Relaxed structures: Sc2ZnO4

In Sc2ZnO4, every Zn atom was replaced by Mg or Cu. Each began in the structure of Sc2ZnO4, and the atoms and the lattice relaxed within its symmetry.

Sc2ZnO4 (R3m), relaxed in PBEsol (VASP):
{"group": "R3m", "cell": {"a": 3.366, "c": 26.025}, "sites": [["O", "3a", 0, 0, 0.1325], ["O", "3a", 0, 0, 0.2945], ["O", "3a", 0, 0, 0.7018], ["O", "3a", 0, 0, 0.8813], ["Sc", "3a", 0, 0, 0.2144], ["Sc", "3a", 0, 0, 0.9985], ["Zn", "3a", 0, 0, 0.777]]}
